Relaxed structures: HfCuSi2

The outermost plane of Cu on both faces of a (100) film of HfCuSi2 was replaced by Ni, Ag or Au. The film has 16 atoms in its cell. They relaxed, at the in-plane lattice that an earlier step gave it.

A (100) film of HfCuSi2, about 7 Å thick, relaxed in PBEsol:
16
Lattice="3.6552 0 0 0 8.8513 0 0 0 18.4854" pbc="T T F"
Si 1.828 7.686 6.39
Cu 0 0.147 6.594
Hf 1.828 2.261 6.614
Si 0 4.284 6.634
Hf 0 6.504 8.151
Si 1.828 4.377 8.304
Cu 1.828 0.065 8.403
Si 0 1.693 8.43
Si 1.828 7.158 10.055
Cu 0 8.787 10.082
Si 0 4.474 10.182
Hf 1.828 2.347 10.335
Si 1.828 4.568 11.851
Hf 0 6.59 11.872
Cu 1.828 8.704 11.891
Si 0 1.165 12.095

A (100) film of HfCuSi2, about 7 Å thick, with Ni for the outermost Cu, relaxed in PBEsol:
16
Lattice="3.6552 0 0 0 8.8513 0 0 0 18.7055" pbc="T T F"
Si 1.828 7.854 6.501
Hf 1.828 2.161 6.679
Si 0 4.227 6.733
Ni 0 0.192 6.858
Hf 0 6.503 8.191
Si 1.828 4.35 8.402
Cu 1.828 0.092 8.563
Si 0 1.733 8.575
Si 1.828 7.118 10.131
Cu 0 8.759 10.142
Si 0 4.501 10.303
Hf 1.828 2.349 10.515
Ni 1.828 8.659 11.847
Si 1.828 4.625 11.972
Hf 0 6.69 12.026
Si 0 0.998 12.205

A (100) film of HfCuSi2, about 7 Å thick, with Ag for the outermost Cu, relaxed in PBEsol:
16
Lattice="3.6552 0 0 0 8.8513 0 0 0 18.7055" pbc="T T F"
Ag 0 8.709 6.314
Si 1.828 6.831 6.474
Hf 1.828 2.476 6.669
Si 0 4.605 6.695
Si 0 1.51 8.287
Si 1.828 4.475 8.437
Cu 1.828 8.763 8.388
Hf 0 6.575 8.588
Hf 1.828 2.276 10.118
Cu 0 0.088 10.318
Si 0 4.376 10.269
Si 1.828 7.341 10.419
Si 1.828 4.246 12.01
Hf 0 6.375 12.036
Si 0 2.02 12.231
Ag 1.828 0.143 12.391

A (100) film of HfCuSi2, about 7 Å thick, with Au for the outermost Cu, relaxed in PBEsol:
16
Lattice="3.6552 0 0 0 8.8513 0 0 0 18.7055" pbc="T T F"
Si 1.828 7.063 6.378
Au 0 8.811 6.4
Hf 1.828 2.379 6.67
Si 0 4.487 6.689
Si 0 1.603 8.393
Si 1.828 4.445 8.41
Cu 1.828 8.813 8.441
Hf 0 6.552 8.469
Hf 1.828 2.3 10.236
Cu 0 0.038 10.264
Si 0 4.406 10.296
Si 1.828 7.248 10.312
Si 1.828 4.364 12.017
Hf 0 6.473 12.035
Au 1.828 0.041 12.306
Si 0 1.788 12.327
